Relaxed structures: FePtNi

Biaxial strain was applied to FePtNi in the (11-20) plane. Positive strain is tensile. The atoms and the rest of the lattice relaxed, so that the only stress is the imposed one.

FePtNi (P3m1), -0.8% biaxial strain in the (11-20) plane, spin-polarized, relaxed in PBEsol (VASP):
{"group": "Cm", "cell": {"a": 4.536, "b": 2.657, "c": 6.204, "beta": 90.0}, "sites": [["Fe", "2a", 0.1664, 0.5, 0.6798], ["Ni", "2a", 0.0005, 0, 0.9857], ["Pt", "2a", 0.3332, 0, 0.3344]]}

FePtNi (P3m1), +0.8% biaxial strain in the (11-20) plane, spin-polarized, relaxed in PBEsol (VASP):
{"group": "Cm", "cell": {"a": 4.609, "b": 2.625, "c": 6.304, "beta": 90.0}, "sites": [["Fe", "2a", 0.3331, 0, 0.3205], ["Ni", "2a", 0.0004, 0, 0.0142], ["Pt", "2a", 0.1665, 0.5, 0.6653]]}

FePtNi (P3m1), +1.6% biaxial strain in the (11-20) plane, spin-polarized, relaxed in PBEsol (VASP):
{"group": "Cm", "cell": {"a": 4.646, "b": 2.612, "c": 6.354, "beta": 90.0}, "sites": [["Fe", "2a", 0.3329, 0, 0.3207], ["Ni", "2a", 0.0008, 0, 0.0142], ["Pt", "2a", 0.1663, 0.5, 0.6651]]}

FePtNi (P3m1), +1.6% biaxial strain in the (11-20) plane, other dimensions held, spin-polarized, relaxed in PBEsol (VASP):
{"group": "Cm", "cell": {"a": 4.646, "b": 2.64, "c": 6.354, "beta": 90.0}, "sites": [["Fe", "2a", 0.333, 0, 0.3208], ["Ni", "2a", 0.0005, 0, 0.0143], ["Pt", "2a", 0.1664, 0.5, 0.665]]}
